Relaxed structures: BaSrTi2O6

A uniaxial stress strained BaSrTi2O6 along [001]. Positive strain is tensile. The atoms and the rest of the lattice relaxed, so that the only stress is the imposed one.

BaSrTi2O6 (P4/mmm), -3% uniaxial strain along [001], relaxed in PBEsol (VASP):
{"group": "P4/mmm", "cell": {"a": 3.972, "c": 7.641}, "sites": [["Ba", "1b", 0, 0, 0.5], ["O", "1c", 0.5, 0.5, 0], ["O", "1d", 0.5, 0.5, 0.5], ["O", "4i", 0, 0.5, 0.2414], ["Sr", "1a", 0, 0, 0], ["Ti", "2h", 0.5, 0.5, 0.2458]]}

BaSrTi2O6 (P4/mmm), -1.5% uniaxial strain along [001], relaxed in PBEsol (VASP):
{"group": "P4/mmm", "cell": {"a": 3.956, "c": 7.759}, "sites": [["Ba", "1b", 0, 0, 0.5], ["O", "1c", 0.5, 0.5, 0], ["O", "1d", 0.5, 0.5, 0.5], ["O", "4i", 0, 0.5, 0.2415], ["Sr", "1a", 0, 0, 0], ["Ti", "2h", 0.5, 0.5, 0.2454]]}

BaSrTi2O6 (P4/mmm), +1.5% uniaxial strain along [001], relaxed in PBEsol (VASP):
{"group": "P4/mmm", "cell": {"a": 3.927, "c": 7.995}, "sites": [["Ba", "1b", 0, 0, 0.5], ["O", "1c", 0.5, 0.5, 0], ["O", "1d", 0.5, 0.5, 0.5], ["O", "4i", 0, 0.5, 0.2415], ["Sr", "1a", 0, 0, 0], ["Ti", "2h", 0.5, 0.5, 0.2446]]}

BaSrTi2O6 (P4/mmm), +3% uniaxial strain along [001], relaxed in PBEsol (VASP):
{"group": "P4/mmm", "cell": {"a": 3.914, "c": 8.114}, "sites": [["Ba", "1b", 0, 0, 0.5], ["O", "1c", 0.5, 0.5, 0], ["O", "1d", 0.5, 0.5, 0.5], ["O", "4i", 0, 0.5, 0.2414], ["Sr", "1a", 0, 0, 0], ["Ti", "2h", 0.5, 0.5, 0.244]]}

BaSrTi2O6 (P4/mmm), +3% uniaxial strain along [001], other dimensions held, relaxed in PBEsol (VASP):
{"group": "P4/mmm", "cell": {"a": 3.941, "c": 8.114}, "sites": [["Ba", "1b", 0, 0, 0.5], ["O", "1c", 0.5, 0.5, 0], ["O", "1d", 0.5, 0.5, 0.5], ["O", "4i", 0, 0.5, 0.2414], ["Sr", "1a", 0, 0, 0], ["Ti", "2h", 0.5, 0.5, 0.244]]}
